Relaxed structures: ZrTiO4

Hydrostatic pressure was applied to ZrTiO4. The atoms and the lattice relaxed at each pressure.

ZrTiO4 (P-4m2), unstable to distortion according to a learned potential, relaxed in TPSS (VASP):
{"group": "P-4m2", "cell": {"a": 3.509, "c": 5.171}, "sites": [["O", "2g", 0, 0.5, 0.3021], ["O", "2g", 0, 0.5, 0.8244], ["Ti", "1a", 0, 0, 0], ["Zr", "1c", 0.5, 0.5, 0.5]]}

ZrTiO4 (P-4m2), at 5 GPa, relaxed in r2SCAN (VASP):
{"group": "P-4m2", "cell": {"a": 3.474, "c": 5.125}, "sites": [["O", "2g", 0, 0.5, 0.3016], ["O", "2g", 0, 0.5, 0.8249], ["Ti", "1a", 0, 0, 0], ["Zr", "1c", 0.5, 0.5, 0.5]]}

ZrTiO4 (P-4m2), at 5 GPa, relaxed in TPSS (VASP):
{"group": "P-4m2", "cell": {"a": 3.487, "c": 5.101}, "sites": [["O", "2g", 0, 0.5, 0.2968], ["O", "2g", 0, 0.5, 0.8193], ["Ti", "1a", 0, 0, 0], ["Zr", "1c", 0.5, 0.5, 0.5]]}

ZrTiO4 (P-4m2), at 10 GPa, relaxed in r2SCAN (VASP):
{"group": "P-4m2", "cell": {"a": 3.455, "c": 5.065}, "sites": [["O", "2g", 0, 0.5, 0.2972], ["O", "2g", 0, 0.5, 0.8208], ["Ti", "1a", 0, 0, 0], ["Zr", "1c", 0.5, 0.5, 0.5]]}

ZrTiO4 (P-4m2), at 10 GPa, relaxed in TPSS (VASP):
{"group": "P-4m2", "cell": {"a": 3.467, "c": 5.045}, "sites": [["O", "2g", 0, 0.5, 0.2925], ["O", "2g", 0, 0.5, 0.8152], ["Ti", "1a", 0, 0, 0], ["Zr", "1c", 0.5, 0.5, 0.5]]}

ZrTiO4 (P-4m2), at 20 GPa, relaxed in r2SCAN (VASP):
{"group": "P-4m2", "cell": {"a": 3.42, "c": 4.972}, "sites": [["O", "2g", 0, 0.5, 0.2903], ["O", "2g", 0, 0.5, 0.8141], ["Ti", "1a", 0, 0, 0], ["Zr", "1c", 0.5, 0.5, 0.5]]}

ZrTiO4 (P-4m2), at 20 GPa, relaxed in PBEsol (VASP):
{"group": "P-4m2", "cell": {"a": 3.406, "c": 4.931}, "sites": [["O", "2g", 0, 0.5, 0.2867], ["O", "2g", 0, 0.5, 0.811], ["Ti", "1a", 0, 0, 0], ["Zr", "1c", 0.5, 0.5, 0.5]]}

ZrTiO4 (P-4m2), at 20 GPa, relaxed in TPSS (VASP):
{"group": "P-4m2", "cell": {"a": 3.43, "c": 4.956}, "sites": [["O", "2g", 0, 0.5, 0.2855], ["O", "2g", 0, 0.5, 0.8085], ["Ti", "1a", 0, 0, 0], ["Zr", "1c", 0.5, 0.5, 0.5]]}
